Crystal record: Sc3PtAu2 (P-3m1)

Sc3PtAu2 was modelled from ScAu (Pm-3m) by replacing 33.3% of the Au by Pt in an ordered pattern.

Method
VASP relaxed the cell in PBEsol, with PBE PAW potentials (Sc_sv, Pt, Au), a 450 eV cutoff, Gaussian smearing of 0.1 eV. A copy was also relaxed with the machine-learned potential PET-OMAD-S.

Computing times, on virtual CPUs of a shared Intel Xeon server
Method | k-points | One run
PBEsol (VASP) | 9×9×7 | not given
r2SCAN (GPAW) | 9×9×7 | 8.6 min on 4 CPUs
PET-OMAD-S | n/a | under 1 s on 1 CPU
One run is the wall time to compute the 6-atom cell from scratch, at fixed geometry with those k-points, plus any analysis of its bands, orbitals and charges, which differs between methods.

The thermal expansion is from quasi-harmonic theory to first order, for the perfect crystal. Against 85 measured crystals, PBEsol's mean coefficient was typically 8% off in insulators and 12% in metals, mostly too low, and one time in ten a quarter off or more. The phonons were computed in supercells, with k-meshes of their own and a smearing of 0.3 eV. The learned potential's expansion is only a rough guide: typically 10% off PBEsol's, and at times a third or more. A metal's electrons add a small part, which the learned potential leaves out. The heat capacity is that of harmonic phonons and any free electrons at the static lattice, with the work of expansion. Against 97 measured crystals, PBEsol's heat capacity was typically 1.5% off, and one time in ten 5% or more.

Structure
{"space_group": "P-3m1 (No. 164)", "abc_angstrom": [4.697, 4.697, 5.767], "angles": [90, 90, 120], "sites": [["Sc", "2d", 0.3333, 0.6667, 0.1575], ["Sc", "1b", 0, 0, 0.5], ["Pt", "1a", 0, 0, 0], ["Au", "2d", 0.6667, 0.3333, 0.3394]]}

Stability
At 0 K, PBEsol finds no imaginary vibration at the zone centre.

Properties
Method | Formation energy (eV/atom) | Volume per atom (Å³) | Mean linear thermal expansion coefficient at 300 K (10⁻⁶/K) | Heat capacity at constant pressure at 300 K (J/(K·mol of atoms))
PBEsol | −0.948 | 18.36 | 14.4 | 25.3
PET-OMAD-S | −0.950 | 18.30 | 14.6 | 24.7

It has no band gap in PBEsol.